Relaxed structures: Ti2Pd3

Films of Ti2Pd3 with (100) faces were cut to different thicknesses. Each has the bulk's composition, and bare surfaces. The in-plane lattice was held at the bulk's, and all atoms relaxed.

The (100) surface of Ti2Pd3 (Cmcm), 7.0 Å film, relaxed in r2SCAN:
10
Lattice="4.6935 0 0 0 4.5978 0 0 0 18.5121" pbc="T T F"
Pd 1.143 1.149 6.388
Pd 3.55 3.448 6.388
Ti 3.48 1.149 7.701
Ti 1.214 3.448 7.701
Pd 0.873 1.149 9.256
Pd 3.82 3.448 9.256
Ti 3.48 1.149 10.811
Ti 1.214 3.448 10.811
Pd 1.143 1.149 12.124
Pd 3.55 3.448 12.124

The (100) surface of Ti2Pd3 (Cmcm), 7.0 Å film, relaxed in PBEsol:
10
Lattice="4.687 0 0 0 4.5616 0 0 0 18.5121" pbc="T T F"
Pd 1.131 1.14 6.429
Pd 3.556 3.421 6.429
Ti 3.464 1.14 7.724
Ti 1.223 3.421 7.724
Pd 0.882 1.14 9.256
Pd 3.805 3.421 9.256
Ti 3.464 1.14 10.788
Ti 1.223 3.421 10.788
Pd 1.131 1.14 12.083
Pd 3.556 3.421 12.083

The (100) surface of Ti2Pd3 (Cmcm), 14.1 Å film, relaxed in r2SCAN:
20
Lattice="4.6935 0 0 0 4.5978 0 0 0 25.5592" pbc="T T F"
Pd 1.126 1.149 6.374
Pd 3.568 3.448 6.374
Ti 3.467 1.149 7.661
Ti 1.226 3.448 7.661
Pd 0.913 1.149 9.209
Pd 3.78 3.448 9.209
Ti 3.417 1.149 10.746
Ti 1.277 3.448 10.746
Pd 1.013 1.149 11.998
Pd 3.68 3.448 11.998
Pd 3.36 1.149 13.561
Pd 1.334 3.448 13.561
Ti 1.07 1.149 14.814
Ti 3.624 3.448 14.814
Pd 3.26 1.149 16.35
Pd 1.434 3.448 16.35
Ti 1.12 1.149 17.898
Ti 3.573 3.448 17.898
Pd 3.473 1.149 19.185
Pd 1.221 3.448 19.185

The (100) surface of Ti2Pd3 (Cmcm), 14.1 Å film, relaxed in PBEsol:
20
Lattice="4.687 0 0 0 4.5616 0 0 0 25.5592" pbc="T T F"
Pd 1.099 1.14 6.484
Pd 3.588 3.421 6.484
Ti 3.444 1.14 7.743
Ti 1.243 3.421 7.743
Pd 0.911 1.14 9.26
Pd 3.776 3.421 9.26
Ti 3.388 1.14 10.773
Ti 1.299 3.421 10.773
Pd 0.973 1.14 12.019
Pd 3.714 3.421 12.019
Pd 3.316 1.14 13.54
Pd 1.371 3.421 13.54
Ti 1.044 1.14 14.786
Ti 3.643 3.421 14.786
Pd 3.255 1.14 16.299
Pd 1.432 3.421 16.299
Ti 1.1 1.14 17.816
Ti 3.587 3.421 17.816
Pd 3.443 1.14 19.076
Pd 1.244 3.421 19.076

The (100) surface of Ti2Pd3 (Cmcm), 21.1 Å film, relaxed in r2SCAN:
30
Lattice="4.6935 0 0 0 4.5978 0 0 0 32.6063" pbc="T T F"
Pd 1.127 1.149 6.325
Pd 3.567 3.448 6.325
Ti 3.469 1.149 7.609
Ti 1.225 3.448 7.609
Pd 0.914 1.149 9.165
Pd 3.779 3.448 9.165
Ti 3.42 1.149 10.695
Ti 1.273 3.448 10.695
Pd 1.016 1.149 11.953
Pd 3.678 3.448 11.953
Pd 3.366 1.149 13.525
Pd 1.328 3.448 13.525
Ti 1.074 1.149 14.759
Ti 3.619 3.448 14.759
Pd 3.3 1.149 16.303
Pd 1.393 3.448 16.303
Ti 1.074 1.149 17.847
Ti 3.619 3.448 17.847
Pd 3.366 1.149 19.082
Pd 1.328 3.448 19.082
Pd 1.016 1.149 20.653
Pd 3.678 3.448 20.653
Ti 3.42 1.149 21.911
Ti 1.273 3.448 21.911
Pd 0.914 1.149 23.442
Pd 3.779 3.448 23.442
Ti 3.469 1.149 24.998
Ti 1.225 3.448 24.998
Pd 1.127 1.149 26.281
Pd 3.567 3.448 26.281

The (100) surface of Ti2Pd3 (Cmcm), 21.1 Å film, relaxed in PBEsol:
30
Lattice="4.687 0 0 0 4.5616 0 0 0 32.6063" pbc="T T F"
Pd 1.097 1.14 6.485
Pd 3.59 3.421 6.485
Ti 3.442 1.14 7.742
Ti 1.245 3.421 7.742
Pd 0.913 1.14 9.261
Pd 3.774 3.421 9.261
Ti 3.391 1.14 10.768
Ti 1.296 3.421 10.768
Pd 0.974 1.14 12.022
Pd 3.713 3.421 12.022
Pd 3.321 1.14 13.549
Pd 1.366 3.421 13.549
Ti 1.048 1.14 14.782
Ti 3.639 3.421 14.782
Pd 3.281 1.14 16.303
Pd 1.406 3.421 16.303
Ti 1.048 1.14 17.825
Ti 3.639 3.421 17.825
Pd 3.321 1.14 19.058
Pd 1.366 3.421 19.058
Pd 0.974 1.14 20.585
Pd 3.713 3.421 20.585
Ti 3.391 1.14 21.838
Ti 1.296 3.421 21.838
Pd 0.913 1.14 23.345
Pd 3.774 3.421 23.345
Ti 3.442 1.14 24.864
Ti 1.245 3.421 24.864
Pd 1.097 1.14 26.121
Pd 3.59 3.421 26.121
